Relaxed structures from a DFT study of interstitial Mo in Sb2Te3 (R-3m)

They can include metastable forms and reference structures, such as a clean host or a free molecule. Learned potentials proposed many of the starting structures, and made any amorphous part.

A periodic cell (1 Mo, 20 Sb and 30 Te atoms, charge +1, net moment 1 μB), relaxed in HSE06:
51
Lattice="10.7161 -3.7122 0 -4.2864 2.4748 -10.3073 0 14.8487 0" pbc="T T T"
Te 2.203 6.21 -10.286
Te 4.31 9.892 -10.257
Te 2.132 13.594 -10.257
Te 0.029 9.877 -10.246
Sb 6.442 1.139 -8.385
Sb 2.163 1.189 -8.351
Sb 4.33 4.822 -8.354
Sb 0.057 4.955 -8.411
Sb 2.113 8.704 -8.378
Sb 4.266 12.322 -8.352
Sb -2.114 16.078 -8.384
Sb -2.123 8.635 -8.298
Sb 0.045 12.416 -8.305
Sb 6.388 8.634 -8.121
Te 4.277 0.02 -6.689
Te -2.111 3.694 -6.737
Te 2.162 3.73 -6.707
Te 6.445 3.655 -6.694
Te -0.014 7.41 -6.692
Te 2.124 11.168 -6.651
Te 4.245 7.371 -6.564
Te -0.019 14.888 -6.645
Te 6.393 11.293 -6.483
Te -1.973 11.039 -6.428
Mo 6.469 8.673 -5.433
Te 8.462 9.791 -3.765
Te 6.443 -1.129 -3.675
Te -0.02 2.415 -3.694
Te 4.266 2.488 -3.65
Te 2.159 6.132 -3.669
Te 6.488 6.317 -3.714
Te 4.4 9.828 -3.704
Te 2.184 13.55 -3.664
Te 8.587 2.497 -3.647
Te 0.132 9.815 -3.635
Sb 8.513 -2.397 -2.089
Sb 2.086 1.219 -1.979
Sb 6.404 1.311 -1.97
Sb 4.233 4.945 -1.98
Sb -0.022 4.971 -1.978
Sb 8.687 4.951 -1.981
Sb 4.317 12.373 -1.971
Sb 2.183 8.546 -1.928
Sb 6.509 8.626 -1.865
Sb 0.162 12.269 -1.949
Te 2.165 3.729 -0.066
Te 0.029 7.423 -0.116
Te 2.154 11.128 -0.108
Te 4.274 -0.041 -0.038
Te 8.575 -0.022 -0.039
Te 10.692 11.114 -0.045

A periodic cell (1 Mo, 20 Sb and 30 Te atoms), relaxed in HSE06:
51
Lattice="10.7161 -3.7122 0 -4.2864 2.4748 -10.3073 0 14.8487 0" pbc="T T T"
Te -2.105 6.204 -10.296
Te 4.273 9.742 -10.285
Te 2.275 6.258 -10.202
Te 6.333 6.257 -10.213
Mo 4.308 7.438 -8.545
Sb 2.142 1.201 -8.354
Sb 6.466 1.157 -8.406
Sb 1.944 8.771 -8.368
Sb 4.27 12.31 -8.386
Sb -2.147 16.123 -8.426
Sb 4.327 4.722 -8.314
Sb 0.082 5 -8.328
Sb -2.202 8.675 -8.266
Sb 6.633 8.778 -8.279
Sb -0.018 12.377 -8.332
Te 4.284 -0.038 -6.745
Te -2.132 3.666 -6.739
Te 6.428 11.251 -6.67
Te -0.04 14.848 -6.714
Te 6.479 3.641 -6.607
Te 2.134 3.679 -6.639
Te -0.026 7.419 -6.601
Te -2.123 11.127 -6.554
Te 2.092 11.206 -6.637
Te 4.271 7.493 -6.092
Te -0.024 9.926 -3.883
Te 6.432 6.12 -3.78
Te 6.49 -1.139 -3.678
Te 8.688 2.428 -3.747
Te 2.192 6.085 -3.668
Te 8.507 9.802 -3.731
Te 4.31 2.441 -3.635
Te 0.034 2.542 -3.594
Te 4.28 9.897 -3.621
Te 2.106 13.625 -3.634
Sb 8.624 4.971 -2.289
Sb -0.058 12.359 -2.113
Sb 8.524 -2.428 -2.011
Sb 6.461 1.207 -2.038
Sb 4.297 4.974 -2.017
Sb 2.171 8.686 -1.993
Sb 6.417 8.667 -1.99
Sb 2.125 1.276 -1.928
Sb -0.017 4.973 -1.939
Sb 4.2 12.413 -1.913
Te 4.111 7.499 -0.16
Te 2.201 11.19 -0.182
Te 8.589 -0.183 -0.11
Te 6.419 11.106 -0.062
Te 4.337 0.041 -0.037
Te 10.692 11.081 -0.045

A periodic cell (1 Mo, 20 Sb and 30 Te atoms, charge +2, net moment 2 μB), relaxed in DD-RSH-CAM:
51
Lattice="10.7161 -3.7122 0 -4.2864 2.4748 -10.3073 0 14.8487 0" pbc="T T T"
Te 2.194 6.205 -10.295
Te 0.025 9.881 -10.251
Te 4.327 9.878 -10.26
Te 2.15 13.601 -10.249
Sb 6.431 1.14 -8.357
Sb 0.039 4.95 -8.378
Sb 2.128 8.698 -8.364
Sb 4.256 12.351 -8.368
Sb -2.103 16.073 -8.387
Sb 2.157 1.23 -8.319
Sb 4.325 4.858 -8.343
Sb -2.154 8.552 -8.325
Sb 0.08 12.455 -8.291
Sb 6.458 8.632 -8.187
Te 4.268 0.014 -6.656
Te 6.422 3.642 -6.664
Te -2.123 3.693 -6.701
Te 2.163 3.743 -6.67
Te -0.011 7.409 -6.663
Te 2.128 11.169 -6.622
Te -0.017 14.905 -6.606
Te 4.213 7.375 -6.518
Te -2.045 11.068 -6.522
Te 6.407 11.289 -6.481
Mo 6.456 8.692 -5.409
Te 6.47 -1.145 -3.711
Te -0.015 2.401 -3.733
Te 4.282 2.491 -3.668
Te 8.595 2.488 -3.674
Te 2.155 6.128 -3.688
Te 6.473 6.295 -3.712
Te 0.105 9.834 -3.675
Te 4.421 9.818 -3.696
Te 8.502 9.796 -3.742
Te 2.181 13.542 -3.711
Sb 8.532 -2.406 -2.067
Sb 2.109 1.194 -2.05
Sb 6.422 1.299 -1.976
Sb 8.664 4.942 -1.995
Sb -0.021 4.95 -1.995
Sb 4.24 4.957 -1.959
Sb 2.146 8.55 -1.974
Sb 4.329 12.396 -2.022
Sb 0.119 12.28 -1.945
Sb 6.501 8.624 -1.829
Te 0.029 7.406 -0.102
Te 2.171 11.131 -0.076
Te 4.289 -0.035 -0.036
Te 8.571 -0.014 -0.027
Te 2.151 3.719 -0.042
Te -0.013 14.826 -0.039

A periodic cell (1 Mo, 20 Sb and 30 Te atoms, charge +1, net moment 1 μB), relaxed in DD-RSH-CAM:
51
Lattice="10.7161 -3.7122 0 -4.2864 2.4748 -10.3073 0 14.8487 0" pbc="T T T"
Te 2.202 6.208 -10.292
Te 0.037 9.879 -10.252
Te 4.327 9.882 -10.251
Te 2.134 13.594 -10.265
Sb 6.44 1.153 -8.374
Sb 0.045 4.951 -8.395
Sb -2.122 16.072 -8.369
Sb 2.155 1.206 -8.33
Sb 4.332 4.855 -8.341
Sb -2.128 8.616 -8.316
Sb 2.133 8.697 -8.343
Sb 4.263 12.331 -8.343
Sb 0.037 12.423 -8.299
Sb 6.425 8.622 -8.158
Te 4.267 0.022 -6.662
Te -2.12 3.699 -6.706
Te 2.159 3.74 -6.676
Te 6.441 3.661 -6.671
Te -0.007 7.416 -6.669
Te 2.127 11.162 -6.619
Te -0.029 14.889 -6.613
Te 4.242 7.37 -6.509
Te 6.396 11.288 -6.459
Te -1.989 11.041 -6.431
Mo 6.472 8.673 -5.432
Te 8.482 9.802 -3.788
Te 6.446 -1.139 -3.707
Te -0.02 2.404 -3.728
Te 4.271 2.486 -3.678
Te 8.59 2.49 -3.675
Te 2.167 6.138 -3.7
Te 6.492 6.295 -3.744
Te 0.123 9.828 -3.659
Te 4.407 9.818 -3.713
Te 2.177 13.543 -3.694
Sb 8.509 -2.404 -2.074
Sb 2.094 1.219 -2.003
Sb 6.406 1.304 -1.979
Sb -0.019 4.957 -2.006
Sb 4.247 4.955 -1.994
Sb 8.677 4.952 -1.99
Sb 0.126 12.284 -1.968
Sb 4.315 12.375 -1.987
Sb 2.182 8.553 -1.93
Sb 6.511 8.629 -1.866
Te 2.159 3.72 -0.06
Te 0.029 7.412 -0.102
Te 2.153 11.124 -0.086
Te 4.273 -0.035 -0.04
Te 8.573 -0.016 -0.036
Te 10.689 11.116 -0.043

A periodic cell (1 Mo, 20 Sb and 30 Te atoms), relaxed in DD-RSH-CAM:
51
Lattice="10.7161 -3.7122 0 -4.2864 2.4748 -10.3073 0 14.8487 0" pbc="T T T"
Te -2.104 6.207 -10.294
Te 6.345 6.25 -10.226
Te 2.261 6.256 -10.218
Mo 4.307 7.438 -8.57
Sb 2.137 1.2 -8.356
Sb 6.465 1.161 -8.396
Sb 4.269 12.311 -8.381
Sb -2.142 16.112 -8.428
Sb 4.329 4.726 -8.291
Sb 0.075 4.994 -8.311
Sb -2.196 8.673 -8.258
Sb 1.951 8.782 -8.347
Sb -0.024 12.377 -8.325
Sb 6.622 8.783 -8.246
Te 4.284 -0.042 -6.729
Te -2.137 3.66 -6.716
Te -0.045 14.852 -6.692
Te 6.478 3.643 -6.571
Te 2.135 3.674 -6.611
Te -0.023 7.428 -6.565
Te 2.092 11.214 -6.601
Te 6.424 11.264 -6.632
Te -2.122 11.128 -6.518
Te 4.264 7.492 -6.098
Te -0.009 9.923 -3.909
Te 8.686 2.409 -3.784
Te 6.434 6.118 -3.81
Te 6.467 -1.158 -3.691
Te 4.319 2.442 -3.66
Te 2.188 6.09 -3.708
Te 8.514 9.813 -3.746
Te 4.279 9.908 -3.652
Te 2.121 13.631 -3.658
Te 0.031 2.536 -3.619
Sb 8.618 4.96 -2.296
Sb -0.046 12.358 -2.108
Sb 8.528 -2.445 -2.025
Sb 6.471 1.216 -2.035
Sb 4.297 4.971 -2.028
Sb 2.155 8.691 -2.021
Sb 6.41 8.657 -2
Sb 2.13 1.276 -1.942
Sb -0.013 4.984 -1.946
Sb 4.216 12.415 -1.927
Te 2.182 11.175 -0.163
Te 8.59 -0.165 -0.096
Te 4.124 7.49 -0.15
Te 6.416 11.106 -0.057
Te 4.335 0.05 -0.027
Te 8.558 7.271 -0.006
Te 10.692 11.082 -0.049

A periodic cell (1 Mo, 20 Sb and 30 Te atoms, charge +2, net moment 4 μB), relaxed in DD-RSH-CAM:
51
Lattice="10.7161 -3.7122 0 -4.2864 2.4748 -10.3073 0 14.8487 0" pbc="T T T"
Te 0.005 2.467 -10.304
Te 0.011 9.895 -10.267
Te 4.307 9.891 -10.305
Te 2.168 13.631 -10.233
Sb 6.453 8.637 -8.465
Sb 6.445 1.14 -8.356
Sb 0.06 4.931 -8.355
Sb 4.334 4.855 -8.372
Sb 2.097 8.712 -8.356
Sb 4.208 12.389 -8.372
Sb -2.06 16.081 -8.382
Sb 2.171 1.255 -8.287
Sb -2.139 8.531 -8.309
Sb 0.049 12.446 -8.332
Te 6.428 3.645 -6.67
Te -2.123 3.692 -6.673
Te -2.167 11.144 -6.657
Te 6.417 11.069 -6.657
Te 4.276 0.016 -6.636
Te 2.164 3.747 -6.639
Te -0.002 7.439 -6.639
Te 4.325 7.443 -6.638
Te 2.107 11.167 -6.638
Te 0.01 14.894 -6.614
Mo 6.446 8.649 -5.162
Te 6.452 -1.203 -3.691
Te 0.009 2.428 -3.705
Te 4.289 2.478 -3.669
Te 8.611 2.458 -3.681
Te 2.157 6.13 -3.709
Te 0.076 9.848 -3.674
Te 8.585 9.84 -3.694
Te 4.348 9.866 -3.655
Te 2.178 13.562 -3.689
Te 6.483 6.258 -3.636
Sb 8.546 -2.436 -2.038
Sb 2.109 1.219 -1.985
Sb 6.439 1.308 -1.979
Sb -0.01 4.907 -2.022
Sb 4.224 4.932 -1.967
Sb 2.148 8.57 -1.992
Sb 4.314 12.459 -2.018
Sb 8.696 4.905 -1.94
Sb 0.091 12.293 -1.944
Sb 6.45 8.648 -1.808
Te 0.016 7.387 -0.079
Te 2.18 11.118 -0.055
Te 8.579 -0.012 -0.018
Te 2.163 3.707 -0.033
Te 6.457 3.715 -0.002
Te 0.002 14.822 -0.027

A periodic cell (1 Mo, 20 Sb and 30 Te atoms, net moment 2 μB), relaxed in DD-RSH-CAM:
51
Lattice="10.7161 -3.7122 0 -4.2864 2.4748 -10.3073 0 14.8487 0" pbc="T T T"
Te 2.163 6.219 -10.296
Te 0.032 9.906 -10.252
Te 4.3 9.899 -10.266
Te 2.131 13.608 -10.256
Sb 6.436 1.162 -8.371
Sb 0.052 4.931 -8.396
Sb 4.329 4.871 -8.357
Sb 2.138 1.222 -8.316
Sb -2.124 8.62 -8.323
Sb 2.106 8.715 -8.324
Sb 4.239 12.335 -8.343
Sb -0.016 12.442 -8.328
Sb -2.148 16.081 -8.345
Sb 6.408 8.602 -8.12
Te -2.136 3.715 -6.682
Te 6.434 3.687 -6.669
Te 2.135 3.753 -6.655
Te -0.023 7.45 -6.655
Te 4.249 0.031 -6.65
Te 2.113 11.165 -6.623
Te -0.039 14.896 -6.596
Te 4.25 7.382 -6.5
Te -2.022 11.073 -6.445
Te 6.364 11.297 -6.429
Mo 6.451 8.691 -5.381
Te 8.486 9.833 -3.807
Te 6.418 -1.154 -3.702
Te -0.02 2.411 -3.731
Te 4.254 2.493 -3.673
Te 8.583 2.49 -3.667
Te 2.15 6.164 -3.706
Te 6.49 6.301 -3.739
Te 4.358 9.853 -3.735
Te 2.163 13.548 -3.672
Te 0.082 9.858 -3.649
Sb 8.504 -2.418 -2.079
Sb 2.066 1.243 -1.98
Sb 6.395 1.299 -1.965
Sb 8.667 4.947 -1.954
Sb -0.023 4.969 -1.99
Sb 4.247 4.972 -2.001
Sb 0.083 12.301 -1.97
Sb 4.273 12.367 -1.953
Sb 2.205 8.6 -1.938
Sb 6.51 8.641 -1.88
Te 2.154 3.738 -0.054
Te 0.014 7.421 -0.091
Te 2.127 11.13 -0.062
Te 4.245 -0.017 -0.005
Te 8.562 -0.01 -0.024
Te 10.683 11.129 -0.024

A periodic cell (1 Mo, 20 Sb and 30 Te atoms, charge +1, net moment 3 μB), relaxed in DD-RSH-CAM:
51
Lattice="10.7161 -3.7122 0 -4.2864 2.4748 -10.3073 0 14.8487 0" pbc="T T T"
Te 2.172 6.203 -10.305
Te 0.032 9.9 -10.265
Te 4.321 9.883 -10.272
Te 2.165 13.608 -10.257
Sb 6.442 1.141 -8.369
Sb 0.057 4.917 -8.396
Sb 4.332 4.862 -8.374
Sb 2.124 8.699 -8.355
Sb 4.25 12.344 -8.364
Sb -2.121 16.069 -8.363
Sb 2.15 1.226 -8.318
Sb -2.124 8.554 -8.327
Sb 0.043 12.441 -8.316
Sb 6.445 8.587 -8.162
Te 4.265 0.016 -6.654
Te -2.13 3.696 -6.688
Te 2.152 3.734 -6.669
Te 6.429 3.659 -6.674
Te -0.006 7.423 -6.653
Te 2.13 11.159 -6.624
Te -0.014 14.891 -6.595
Te 4.222 7.373 -6.534
Te -2.042 11.074 -6.528
Te 6.387 11.3 -6.458
Mo 6.447 8.703 -5.388
Te 8.544 9.808 -3.761
Te 6.455 -1.167 -3.714
Te 0 2.402 -3.743
Te 4.283 2.489 -3.669
Te 8.602 2.48 -3.672
Te 2.162 6.153 -3.703
Te 6.491 6.301 -3.72
Te 0.085 9.85 -3.676
Te 4.388 9.839 -3.705
Te 2.184 13.541 -3.697
Sb 8.538 -2.442 -2.085
Sb 2.094 1.211 -2.024
Sb 6.42 1.28 -1.968
Sb 8.67 4.926 -1.972
Sb -0.009 4.952 -1.988
Sb 4.258 4.965 -1.983
Sb 2.183 8.593 -1.98
Sb 0.097 12.288 -1.955
Sb 4.299 12.378 -1.987
Sb 6.515 8.632 -1.848
Te 2.166 3.723 -0.051
Te 0.022 7.396 -0.099
Te 2.165 11.124 -0.056
Te 4.273 -0.023 -0.012
Te 8.574 -0.017 -0.025
Te -0.003 14.825 -0.029

A periodic cell (20 Sb and 30 Te atoms), relaxed in HSE06:
50
Lattice="10.7161 -3.7122 0 -4.2864 2.4748 -10.3073 0 14.8487 0" pbc="T T T"
Sb 2.164 1.199 -8.364
Sb 4.315 4.904 -8.377
Sb -2.107 8.649 -8.373
Sb 2.172 8.625 -8.361
Sb 4.319 12.361 -8.367
Sb -2.117 16.073 -8.401
Sb 6.456 1.223 -8.339
Sb 0.032 4.915 -8.327
Sb 6.442 8.647 -8.301
Sb 0.04 12.354 -8.334
Te 4.282 -0.002 -6.675
Te -2.144 3.717 -6.673
Te 2.138 3.707 -6.677
Te 6.421 3.718 -6.676
Te -0.005 7.433 -6.673
Te 4.275 7.427 -6.666
Te -2.152 11.144 -6.664
Te 2.134 11.145 -6.681
Te 6.42 11.154 -6.674
Te -0.001 14.85 -6.686
Te 6.455 -1.257 -3.662
Te 0.031 2.468 -3.651
Te 4.312 2.452 -3.665
Te 8.603 2.463 -3.654
Te 6.458 6.175 -3.656
Te 4.303 9.887 -3.652
Te 8.596 9.887 -3.66
Te 2.168 6.173 -3.643
Te 0.024 9.886 -3.646
Te 2.17 13.591 -3.646
Sb 8.588 -2.481 -2.01
Sb 2.166 1.238 -1.999
Sb 6.459 1.231 -2.012
Sb 8.585 4.942 -1.974
Sb 4.311 4.951 -1.958
Sb 6.463 8.644 -1.976
Sb 2.161 8.652 -1.986
Sb 4.283 12.349 -1.954
Sb 0.023 12.362 -1.952
Sb 0.025 4.955 -1.936
Te 0.01 -0.002 -0.005
Te 4.294 -0.007 -0.004
Te 8.581 -0.001 -0.007
Te 2.153 3.718 -0.01
Te 6.438 3.702 -0.015
Te 0.004 7.424 -0.006
Te 4.294 7.412 -0.023
Te 8.579 7.419 -0.015
Te 2.145 11.145 -0.025
Te 6.439 11.127 -0.013

A periodic cell (1 Mo, 20 Sb and 30 Te atoms, charge +2, net moment 4 μB), relaxed in HSE06:
51
Lattice="10.7161 -3.7122 0 -4.2864 2.4748 -10.3073 0 14.8487 0" pbc="T T T"
Te 0.003 2.46 -10.301
Te 2.171 6.191 -10.306
Te 0.013 9.895 -10.265
Te 2.168 13.624 -10.23
Sb 6.453 8.64 -8.471
Sb 6.448 1.136 -8.358
Sb 0.062 4.93 -8.36
Sb 4.338 4.858 -8.37
Sb 2.101 8.714 -8.36
Sb 4.209 12.387 -8.378
Sb -2.056 16.08 -8.385
Sb 2.176 1.251 -8.292
Sb -2.143 8.532 -8.306
Sb 0.042 12.445 -8.335
Te 4.281 0.01 -6.667
Te 6.431 3.646 -6.689
Te -2.121 3.691 -6.701
Te 2.163 3.745 -6.668
Te -0.004 7.441 -6.67
Te 4.335 7.45 -6.655
Te -2.178 11.149 -6.671
Te 6.42 11.051 -6.681
Te 2.112 11.167 -6.671
Te 0.016 14.89 -6.648
Mo 6.445 8.652 -5.163
Te 6.451 -1.199 -3.66
Te 0.009 2.427 -3.671
Te 8.607 2.458 -3.653
Te 2.154 6.131 -3.679
Te 8.572 9.838 -3.677
Te 2.181 13.564 -3.656
Te 4.287 2.48 -3.636
Te 6.476 6.271 -3.626
Te 0.073 9.846 -3.644
Te 4.355 9.862 -3.647
Sb 8.545 -2.438 -2.031
Sb 2.11 1.22 -1.976
Sb 6.44 1.315 -1.972
Sb -0.011 4.909 -2.019
Sb 4.221 4.934 -1.961
Sb 2.153 8.569 -1.99
Sb 4.318 12.46 -2.019
Sb 8.694 4.907 -1.938
Sb 0.088 12.291 -1.942
Sb 6.444 8.643 -1.81
Te 0.015 7.393 -0.086
Te 2.174 11.118 -0.057
Te 8.582 -0.011 -0.016
Te 2.167 3.711 -0.033
Te 8.591 7.417 -0.001
Te 0.002 14.819 -0.027

A periodic cell (1 Mo, 20 Sb and 30 Te atoms, charge +1, net moment 3 μB), relaxed in HSE06:
51
Lattice="10.7161 -3.7122 0 -4.2864 2.4748 -10.3073 0 14.8487 0" pbc="T T T"
Te 2.17 6.204 -10.303
Te 0.033 9.901 -10.272
Te 4.312 9.891 -10.283
Te 2.165 13.604 -10.254
Sb 6.444 1.135 -8.372
Sb 4.335 4.844 -8.389
Sb 0.065 4.904 -8.404
Sb 2.11 8.7 -8.372
Sb 4.246 12.345 -8.37
Sb -2.112 16.067 -8.373
Sb 2.158 1.215 -8.337
Sb -2.121 8.538 -8.335
Sb 0.055 12.436 -8.329
Sb 6.442 8.593 -8.126
Te 4.277 0.015 -6.685
Te -2.124 3.695 -6.719
Te 2.156 3.723 -6.705
Te 6.439 3.661 -6.702
Te -0.018 7.423 -6.689
Te 2.123 11.161 -6.661
Te 4.225 7.381 -6.569
Te -2.056 11.088 -6.565
Te 0 14.886 -6.643
Te 6.384 11.298 -6.481
Mo 6.44 8.699 -5.377
Te 6.452 -1.164 -3.672
Te 0 2.409 -3.696
Te 2.15 6.154 -3.666
Te 6.488 6.313 -3.691
Te 4.38 9.849 -3.692
Te 8.531 9.81 -3.736
Te 2.187 13.551 -3.657
Te 4.283 2.492 -3.641
Te 8.594 2.483 -3.64
Te 0.089 9.851 -3.643
Sb 8.537 -2.441 -2.09
Sb 2.093 1.212 -2.016
Sb 6.418 1.278 -1.959
Sb 8.692 4.915 -1.956
Sb -0.013 4.969 -1.966
Sb 4.241 4.961 -1.975
Sb 2.189 8.595 -1.984
Sb 4.292 12.377 -1.975
Sb 0.11 12.277 -1.937
Sb 6.519 8.623 -1.847
Te 0.02 7.406 -0.105
Te 2.165 11.127 -0.066
Te 4.273 -0.026 -0.005
Te 8.577 -0.012 -0.025
Te 2.172 3.734 -0.049
Te -0.002 14.826 -0.027

A periodic cell (1 Mo, 20 Sb and 30 Te atoms, net moment 2 μB), relaxed in HSE06:
51
Lattice="10.7161 -3.7122 0 -4.2864 2.4748 -10.3073 0 14.8487 0" pbc="T T T"
Te 2.166 6.217 -10.294
Te 0.03 9.908 -10.254
Te 4.29 9.905 -10.276
Te 2.13 13.603 -10.253
Sb 6.436 1.151 -8.383
Sb 0.062 4.921 -8.409
Sb 4.335 4.856 -8.367
Sb -2.141 16.083 -8.353
Sb 2.143 1.206 -8.335
Sb -2.122 8.617 -8.319
Sb 2.087 8.725 -8.335
Sb 4.225 12.328 -8.349
Sb -0.017 12.437 -8.345
Sb 6.396 8.61 -8.092
Te 4.257 0.027 -6.683
Te -2.134 3.709 -6.716
Te 2.141 3.738 -6.699
Te 6.442 3.682 -6.698
Te -0.03 7.447 -6.684
Te 2.101 11.164 -6.657
Te -0.03 14.888 -6.637
Te 4.258 7.392 -6.535
Te -2.021 11.085 -6.469
Te 6.357 11.293 -6.464
Mo 6.448 8.691 -5.378
Te 8.477 9.822 -3.782
Te 6.415 -1.148 -3.66
Te -0.023 2.42 -3.685
Te 2.146 6.168 -3.665
Te 6.492 6.316 -3.705
Te 4.35 9.858 -3.722
Te 4.258 2.5 -3.638
Te 8.577 2.496 -3.632
Te 0.091 9.858 -3.624
Te 2.166 13.553 -3.639
Sb 8.496 -2.416 -2.084
Sb 2.061 1.244 -1.967
Sb 6.393 1.302 -1.953
Sb -0.024 4.987 -1.967
Sb 4.237 4.967 -1.99
Sb 0.101 12.286 -1.965
Sb 8.688 4.946 -1.945
Sb 2.216 8.603 -1.932
Sb 6.517 8.637 -1.879
Sb 4.267 12.365 -1.943
Te 2.159 3.745 -0.051
Te 0.014 7.43 -0.095
Te 2.131 11.133 -0.072
Te 4.245 -0.021 -0.001
Te 8.562 -0.004 -0.023
Te 10.682 11.128 -0.024

A periodic cell (1 Mo, 20 Sb and 30 Te atoms, charge +2, atomic moments summing to 1.7 μB), relaxed in r2SCAN+rVV10:
51
Lattice="10.7161 -3.7122 0 -4.2864 2.4748 -10.3073 0 14.8487 0" pbc="T T T"
Te 2.167 6.219 -10.305
Te 0.001 9.905 -10.261
Te 4.304 9.889 -10.289
Te 2.152 13.627 -10.228
Sb 4.35 4.802 -8.441
Sb 0.072 4.9 -8.359
Sb 2.091 8.671 -8.379
Sb -2.107 16.078 -8.419
Sb 6.447 1.124 -8.33
Sb 2.157 1.221 -8.326
Sb -2.132 8.49 -8.336
Sb 4.299 12.345 -8.291
Sb 0.119 12.464 -8.272
Sb 6.413 8.586 -8.094
Te -2.11 3.691 -6.686
Te 6.404 3.667 -6.661
Te 2.178 3.754 -6.667
Te 4.264 0.025 -6.63
Te -0.029 7.429 -6.63
Te 4.203 7.355 -6.565
Te -2.138 11.099 -6.568
Te 2.117 11.177 -6.603
Te -0.01 14.912 -6.603
Te 6.414 11.374 -6.403
Mo 6.391 8.766 -5.329
Te 0.008 2.411 -3.763
Te 8.51 9.792 -3.755
Te 4.261 9.929 -3.808
Te 6.451 -1.135 -3.726
Te 4.284 2.501 -3.667
Te 8.596 2.475 -3.694
Te 2.159 6.113 -3.734
Te 6.466 6.34 -3.681
Te 0.071 9.857 -3.684
Te 2.19 13.551 -3.691
Sb 8.54 -2.462 -2.203
Sb 2.13 1.167 -2.066
Sb 2.195 8.535 -2.095
Sb 6.448 1.286 -1.987
Sb -0.003 4.937 -1.968
Sb 8.702 4.891 -1.975
Sb 4.346 12.328 -1.966
Sb 4.27 4.976 -1.949
Sb 0.191 12.263 -1.87
Sb 6.562 8.578 -1.772
Te 0.027 7.417 -0.124
Te 2.181 11.118 -0.095
Te 4.289 -0.003 -0.001
Te 8.57 -0.031 -0.034
Te 2.141 3.734 -0.036
Te 10.699 11.12 -0.011

A periodic cell (1 Mo, 20 Sb and 30 Te atoms, charge +4, net moment 2 μB), relaxed in DD-RSH-CAM:
51
Lattice="10.7161 -3.7122 0 -4.2864 2.4748 -10.3073 0 14.8487 0" pbc="T T T"
Te 2.109 13.613 -10.284
Te 2.244 6.276 -10.247
Te -2.263 13.582 -10.243
Mo 4.43 7.427 -8.791
Sb 1.964 8.796 -8.411
Sb 4.263 12.326 -8.405
Sb 6.453 1.124 -8.334
Sb 2.183 1.178 -8.296
Sb 4.378 4.671 -8.274
Sb 0.094 4.976 -8.31
Sb -2.193 8.659 -8.306
Sb 0.031 12.419 -8.305
Sb -2.072 16.133 -8.3
Sb 6.705 8.798 -8.149
Te 4.294 -0.051 -6.657
Te -2.112 3.728 -6.621
Te 6.465 3.652 -6.576
Te 2.179 3.753 -6.6
Te 0.016 7.44 -6.628
Te 2.125 11.173 -6.63
Te 6.409 11.172 -6.625
Te 0.008 14.88 -6.614
Te -2.071 11.145 -6.49
Te 4.121 7.403 -6.303
Te -0.047 9.951 -3.952
Te 8.591 2.407 -3.848
Te 6.353 6.21 -3.829
Te 6.434 -1.178 -3.661
Te 4.287 2.459 -3.667
Te 4.268 9.879 -3.682
Te 8.539 9.892 -3.72
Te 2.135 13.621 -3.69
Te 0.01 2.479 -3.647
Te 2.134 6.101 -3.646
Sb 8.566 4.969 -2.389
Sb -0.062 12.35 -2.105
Sb 8.62 -2.486 -1.976
Sb 6.464 1.289 -2.05
Sb 4.27 4.951 -2.002
Sb 2.104 8.673 -2.01
Sb 6.385 8.659 -2.027
Sb 4.294 12.471 -2.037
Sb 2.154 1.231 -1.935
Sb -0.005 4.911 -1.946
Te 8.57 7.316 -0.053
Te 4.137 7.519 -0.105
Te 8.563 -0.1 -0.006
Te 4.291 -0.003 -0.01
Te 2.138 3.741 -0.019
Te 10.677 3.712 -0.034
Te -0.007 14.8 -0.048

A periodic cell (1 Mo, 20 Sb and 30 Te atoms, charge +2, net moment 2 μB), relaxed in DD-RSH-CAM:
51
Lattice="10.7161 -3.7122 0 -4.2864 2.4748 -10.3073 0 14.8487 0" pbc="T T T"
Te 0.003 2.473 -10.303
Te 2.166 6.218 -10.301
Te 0.011 9.905 -10.26
Te 4.297 9.893 -10.299
Te 2.147 13.628 -10.219
Sb 4.348 4.792 -8.441
Sb 0.076 4.898 -8.356
Sb 2.088 8.676 -8.381
Sb -2.099 16.083 -8.427
Sb 6.446 1.116 -8.334
Sb 2.157 1.219 -8.324
Sb -2.132 8.485 -8.334
Sb 4.299 12.343 -8.286
Sb 0.132 12.471 -8.264
Sb 6.404 8.592 -8.083
Te 6.405 3.646 -6.679
Te -2.111 3.684 -6.695
Te 2.182 3.755 -6.669
Te 4.27 0.02 -6.639
Te -0.033 7.427 -6.638
Te 4.202 7.358 -6.556
Te -2.155 11.113 -6.559
Te 2.117 11.18 -6.597
Te -0.004 14.918 -6.607
Te 6.412 11.371 -6.404
Mo 6.38 8.762 -5.306
Te 0.007 2.406 -3.756
Te 8.509 9.803 -3.759
Te 4.24 9.946 -3.824
Te 6.451 -1.14 -3.729
Te 4.282 2.502 -3.658
Te 8.598 2.476 -3.685
Te 2.161 6.11 -3.733
Te 6.467 6.346 -3.674
Te 0.078 9.85 -3.683
Te 2.196 13.546 -3.688
Sb 8.536 -2.464 -2.209
Sb 2.128 1.163 -2.07
Sb 2.192 8.536 -2.106
Sb 6.45 1.285 -1.991
Sb -0.002 4.942 -1.967
Sb 8.71 4.885 -1.966
Sb 4.344 12.329 -1.97
Sb 4.265 4.978 -1.943
Sb 0.202 12.255 -1.868
Sb 6.565 8.584 -1.788
Te 0.029 7.418 -0.129
Te 2.183 11.121 -0.106
Te 8.57 -0.025 -0.03
Te 2.145 3.743 -0.031
Te 10.702 11.111 -0.013
